Relaxed structures: BaMn2Al9

The amount of Sn in BaMn2Al9 was varied, by putting it in place of one Al atom (2-fold site) in cells of 36, 24 and 12 atoms. In each cell the atoms and the lattice relaxed.

BaMn2Al9 (P6/mmm), spin-polarized, relaxed in r2SCAN (doubtful):
{"group": "P6/mmm", "cell": {"a": 8.117, "c": 3.949}, "sites": [["Al", "3f", 0, 0.5, 0], ["Al", "6m", 0.216, 0.4321, 0.5], ["Ba", "1a", 0, 0, 0], ["Mn", "2c", "1/3", "2/3", 0]]}

BaMn2Al9 (P6/mmm), spin-polarized, relaxed in HSE06 (doubtful):
{"group": "P6/mmm", "cell": {"a": 8.143, "c": 3.977}, "sites": [["Al", "3f", 0, 0.5, 0], ["Al", "6m", 0.215, 0.43, 0.5], ["Ba", "1a", 0, 0, 0], ["Mn", "2c", "1/3", "2/3", 0]]}

Sn substituting for Al (2-fold site) in BaMn2Al9 (P6/mmm), 3.7% Sn, spin-polarized, relaxed in PBEsol:
{"group": "C2/m", "cell": {"a": 11.199, "b": 14.143, "c": 8.967, "beta": 110.6}, "sites": [["Al", "4f", 0.25, 0.25, 0.5], ["Al", "4h", 0, 0.285, 0.5], ["Al", "4i", 0.1681, 0, 0.6687], ["Al", "8j", 0.0598, 0.1066, 0.3813], ["Al", "8j", 0.082, 0.2503, 0.83], ["Al", "8j", 0.1097, 0.3898, 0.2932], ["Al", "8j", 0.1669, 0.2136, 0.1669], ["Al", "8j", 0.2316, 0.3887, 0.0486], ["Ba", "2a", 0, 0, 0], ["Ba", "4i", 0.1665, 0.5, 0.6676], ["Mn", "4g", 0, 0.3292, 0], ["Mn", "8j", 0.1667, 0.166, 0.6663], ["Sn", "2b", 0, 0.5, 0]]}

Sn substituting for Al (2-fold site) in BaMn2Al9 (P6/mmm), 3.7% Sn, spin-polarized, relaxed in r2SCAN (doubtful):
{"group": "C2/m", "cell": {"a": 11.339, "b": 14.207, "c": 9.031, "beta": 109.7}, "sites": [["Al", "4f", 0.25, 0.25, 0.5], ["Al", "4h", 0, 0.2826, 0.5], ["Al", "4i", 0.1682, 0, 0.6689], ["Al", "8j", 0.0589, 0.1072, 0.3832], ["Al", "8j", 0.0815, 0.2493, 0.83], ["Al", "8j", 0.1104, 0.3877, 0.2915], ["Al", "8j", 0.1676, 0.2149, 0.1674], ["Al", "8j", 0.2306, 0.3867, 0.0498], ["Ba", "2a", 0, 0, 0], ["Ba", "4i", 0.1664, 0.5, 0.6673], ["Mn", "4g", 0, 0.3293, 0], ["Mn", "8j", 0.1669, 0.1658, 0.6663], ["Sn", "2b", 0, 0.5, 0]]}

Sn substituting for Al (2-fold site) in BaMn2Al9 (P6/mmm), 3.7% Sn, spin-polarized, relaxed in HSE06 (doubtful):
{"group": "C2/m", "cell": {"a": 11.409, "b": 14.252, "c": 9.085, "beta": 109.64}, "sites": [["Al", "4f", 0.25, 0.25, 0.5], ["Al", "4h", 0, 0.2833, 0.5], ["Al", "4i", 0.1677, 0, 0.6689], ["Al", "8j", 0.0596, 0.1065, 0.3824], ["Al", "8j", 0.0816, 0.2493, 0.8295], ["Al", "8j", 0.1106, 0.3886, 0.2932], ["Al", "8j", 0.1679, 0.214, 0.1683], ["Al", "8j", 0.2316, 0.3875, 0.0493], ["Ba", "2a", 0, 0, 0], ["Ba", "4i", 0.1661, 0.5, 0.6681], ["Mn", "4g", 0, 0.329, 0], ["Mn", "8j", 0.1669, 0.1659, 0.666], ["Sn", "2b", 0, 0.5, 0]]}

Sn substituting for Al (2-fold site) in BaMn2Al9 (P6/mmm), 5.56% Sn, spin-polarized, relaxed in PBEsol:
{"group": "Cmmm", "cell": {"a": 8.084, "b": 14.227, "c": 7.766}, "sites": [["Al", "2c", 0, 0.5, 0.5], ["Al", "4e", 0.25, 0.25, 0], ["Al", "4f", 0.25, 0.25, 0.5], ["Al", "8n", 0, 0.2143, 0.2501], ["Al", "16r", 0.1827, 0.3892, 0.2559], ["Ba", "2a", 0, 0, 0], ["Ba", "2d", 0, 0, 0.5], ["Mn", "4i", 0, 0.3302, 0], ["Mn", "4j", 0, 0.334, 0.5], ["Sn", "2b", 0, 0.5, 0]]}

Sn substituting for Al (2-fold site) in BaMn2Al9 (P6/mmm), 5.56% Sn, spin-polarized, relaxed in r2SCAN (doubtful):
{"group": "Cmmm", "cell": {"a": 8.116, "b": 14.299, "c": 7.913}, "sites": [["Al", "2c", 0, 0.5, 0.5], ["Al", "4e", 0.25, 0.25, 0], ["Al", "4f", 0.25, 0.25, 0.5], ["Al", "8n", 0, 0.2157, 0.2501], ["Al", "16r", 0.1809, 0.3874, 0.2557], ["Ba", "2a", 0, 0, 0], ["Ba", "2d", 0, 0, 0.5], ["Mn", "4i", 0, 0.3304, 0], ["Mn", "4j", 0, 0.3343, 0.5], ["Sn", "2b", 0, 0.5, 0]]}

Sn substituting for Al (2-fold site) in BaMn2Al9 (P6/mmm), 5.56% Sn, spin-polarized, relaxed in HSE06 (doubtful):
{"group": "Cmmm", "cell": {"a": 8.166, "b": 14.342, "c": 7.973}, "sites": [["Al", "2c", 0, 0.5, 0.5], ["Al", "4e", 0.25, 0.25, 0], ["Al", "4f", 0.25, 0.25, 0.5], ["Al", "8n", 0, 0.2147, 0.2505], ["Al", "16r", 0.1832, 0.3887, 0.2562], ["Ba", "2a", 0, 0, 0], ["Ba", "2d", 0, 0, 0.5], ["Mn", "4i", 0, 0.3302, 0], ["Mn", "4j", 0, 0.3341, 0.5], ["Sn", "2b", 0, 0.5, 0]]}

Sn substituting for Al (2-fold site) in BaMn2Al9 (P6/mmm), 11.1% Sn, spin-polarized, relaxed in PBEsol:
{"group": "Cmmm", "cell": {"a": 8.062, "b": 14.516, "c": 3.886}, "sites": [["Al", "4e", 0.25, 0.25, 0], ["Al", "4j", 0, 0.2147, 0.5], ["Al", "8q", 0.1866, 0.3842, 0.5], ["Ba", "2a", 0, 0, 0], ["Mn", "4i", 0, 0.3319, 0], ["Sn", "2b", 0, 0.5, 0]]}

Sn substituting for Al (2-fold site) in BaMn2Al9 (P6/mmm), 11.1% Sn, spin-polarized, relaxed in r2SCAN (doubtful):
{"group": "Cmmm", "cell": {"a": 8.078, "b": 14.614, "c": 3.968}, "sites": [["Al", "4e", 0.25, 0.25, 0], ["Al", "4j", 0, 0.2158, 0.5], ["Al", "8q", 0.1855, 0.3815, 0.5], ["Ba", "2a", 0, 0, 0], ["Mn", "4i", 0, 0.3325, 0], ["Sn", "2b", 0, 0.5, 0]]}

Sn substituting for Al (2-fold site) in BaMn2Al9 (P6/mmm), 11.1% Sn, spin-polarized, relaxed in HSE06 (doubtful):
{"group": "Cmmm", "cell": {"a": 8.174, "b": 14.692, "c": 4.013}, "sites": [["Al", "4e", 0.25, 0.25, 0], ["Al", "4j", 0, 0.2152, 0.5], ["Al", "8q", 0.1882, 0.3821, 0.5], ["Ba", "2a", 0, 0, 0], ["Mn", "4i", 0, 0.3319, 0], ["Sn", "2b", 0, 0.5, 0]]}
